Relaxed structures: In3Ga2

Films of In3Ga2 with (100) faces were cut to different thicknesses. Each has the bulk's composition, and bare surfaces. The in-plane lattice was held at the bulk's, and all atoms relaxed.

The (100) surface of In3Ga2 (I4/mmm), 3.4 Å film, relaxed in PBE (VASP):
10
Lattice="3.3925 0 0 0 20.9799 0 0 0 14.7145" pbc="T T F"
Ga 1.696 5.393 5.847
Ga 1.696 15.587 5.847
In 0 0 7.214
In 0 7.547 7.205
In 0 13.433 7.205
In 1.696 2.943 7.509
In 1.696 10.49 7.5
In 1.696 18.037 7.509
Ga 0 5.097 8.867
Ga 0 15.883 8.867

The (100) surface of In3Ga2 (I4/mmm), 5.1 Å film, relaxed in PBE (VASP):
15
Lattice="3.3925 0 0 0 20.9799 0 0 0 16.4291" pbc="T T F"
Ga 1.696 6.024 6.445
Ga 1.696 14.956 6.445
In 1.696 10.49 6.506
In 1.696 2.813 6.586
In 1.696 18.167 6.586
In 0 0 8.215
Ga 0 4.768 8.215
In 0 8.022 8.215
In 0 12.958 8.215
Ga 0 16.212 8.215
In 1.696 2.813 9.843
In 1.696 18.167 9.843
In 1.696 10.49 9.923
Ga 1.696 6.024 9.984
Ga 1.696 14.956 9.984

The (100) surface of In3Ga2 (I4/mmm), 6.9 Å film, relaxed in PBE (VASP):
20
Lattice="3.3925 0 0 0 20.9799 0 0 0 18.1436" pbc="T T F"
Ga 1.696 5.579 6.498
In 1.696 10.49 6.481
Ga 1.696 15.401 6.498
In 1.696 2.456 6.81
In 1.696 18.524 6.81
In 0 7.95 7.764
In 0 13.03 7.764
In 0 0 8.32
Ga 0 4.327 8.563
Ga 0 16.653 8.563
Ga 1.696 6.163 9.58
Ga 1.696 14.817 9.58
In 1.696 10.49 9.824
In 1.696 2.54 10.38
In 1.696 18.44 10.38
In 0 8.034 11.334
In 0 12.946 11.334
Ga 0 4.911 11.645
Ga 0 16.069 11.645
In 0 0 11.663
